Relaxed structures: SrNi2In2

Films of SrNi2In2 were cut with (001) or (110) faces. Each has the bulk's composition, and bare surfaces. Indices refer to the conventional cell of the ordered crystal (C2/m). The in-plane lattice was held at the bulk's, and all atoms relaxed.

SrNi2In2 (C2/m), relaxed in r2SCAN:
{"group": "C2/m", "cell": {"a": 10.719, "b": 4.128, "c": 4.985, "beta": 104.43}, "sites": [["In", "4i", 0.1555, 0.5, 0.5806], ["Ni", "4i", 0.2385, 0.5, 0.1215], ["Sr", "2a", 0, 0, 0]]}

SrNi2In2 (C2/m), relaxed in r2SCAN+rVV10:
{"group": "C2/m", "cell": {"a": 10.637, "b": 4.1, "c": 4.971, "beta": 104.47}, "sites": [["In", "4i", 0.1544, 0.5, 0.5792], ["Ni", "4i", 0.2381, 0.5, 0.1212], ["Sr", "2a", 0, 0, 0]]}

The (001) surface of SrNi2In2 (C2/m), 9.6 Å film, relaxed in r2SCAN:
10
Lattice="4.1268 0 0 -2.0634 5.3598 0 0 0 21.8624" pbc="T T F"
In 2.063 1.195 6.549
Ni 0 1.645 7.95
Sr 2.063 4.136 8.492
Ni 2.063 1.138 9.155
In 0 1.941 10.537
In 0 4.971 11.326
Ni 0 0.414 12.708
Sr 2.063 2.776 13.37
Ni 0 5.267 13.912
In 0 0.357 15.313

The (001) surface of SrNi2In2 (C2/m), 9.6 Å film, relaxed in PBEsol:
10
Lattice="4.0791 0 0 -2.0395 5.2876 0 0 0 21.8624" pbc="T T F"
In 2.04 1.175 6.541
Ni 0 1.655 7.962
Sr 2.04 4.086 8.501
Ni 2.04 1.116 9.152
In 0 1.927 10.55
In 0 4.892 11.313
Ni 0 0.415 12.71
Sr 2.04 2.733 13.362
Ni 0 5.164 13.901
In 0 0.356 15.322

The (001) surface of SrNi2In2 (C2/m), 9.6 Å film, relaxed in r2SCAN+rVV10:
10
Lattice="4.1003 0 0 -2.0501 5.3174 0 0 0 21.8624" pbc="T T F"
In 2.05 1.184 6.546
Ni 0 1.643 7.955
Sr 2.05 4.104 8.495
Ni 2.05 1.126 9.155
In 0 1.931 10.542
In 0 4.927 11.321
Ni 0 0.414 12.707
Sr 2.05 2.753 13.367
Ni 0 5.214 13.907
In 0 0.356 15.316

The (110) surface of SrNi2In2 (C2/m), 11.4 Å film, relaxed in r2SCAN:
15
Lattice="4.9864 0.0015 0 -1.3364 5.5857 0 0 0 23.2023" pbc="T T F"
In 1.152 4.819 6.499
Ni 3.632 4.369 6.922
Sr -0.07 1.611 7.667
Ni -0.041 4.619 8.824
In 2.458 3.77 9.153
In 2.521 0.842 10.267
Ni 0.031 0.054 10.603
Sr 0.001 3.058 11.601
Ni 1.307 0.476 12.599
In 2.467 5.276 12.936
In 2.53 2.348 14.049
Ni 0.042 1.498 14.378
Sr 0.072 4.505 15.535
Ni 1.356 1.749 16.28
In 3.836 1.299 16.703

The (110) surface of SrNi2In2 (C2/m), 11.4 Å film, relaxed in PBEsol:
15
Lattice="4.9694 0.0012 0 -1.3322 5.5086 0 0 0 23.2023" pbc="T T F"
In 1.143 4.745 6.538
Ni 3.612 4.289 6.955
Sr -0.069 1.571 7.728
Ni -0.037 4.532 8.855
In 2.448 3.703 9.186
In 2.511 0.84 10.281
Ni 0.027 0.064 10.606
Sr 0.001 3.016 11.601
Ni 1.306 0.459 12.597
In 2.459 5.193 12.922
In 2.522 2.33 14.016
Ni 0.038 1.5 14.348
Sr 0.07 4.461 15.475
Ni 1.359 1.744 16.247
In 3.828 1.288 16.664

The (110) surface of SrNi2In2 (C2/m), 11.4 Å film, relaxed in r2SCAN+rVV10:
15
Lattice="4.9711 0.0023 0 -1.3314 5.5413 0 0 0 23.2023" pbc="T T F"
In 1.148 4.78 6.518
Ni 3.619 4.321 6.941
Sr -0.069 1.594 7.682
Ni -0.039 4.579 8.838
In 2.449 3.731 9.17
In 2.515 0.842 10.273
Ni 0.03 0.056 10.607
Sr 0.001 3.034 11.601
Ni 1.304 0.471 12.595
In 2.459 5.228 12.929
In 2.524 2.339 14.032
Ni 0.042 1.489 14.364
Sr 0.072 4.474 15.52
Ni 1.355 1.749 16.262
In 3.826 1.291 16.685
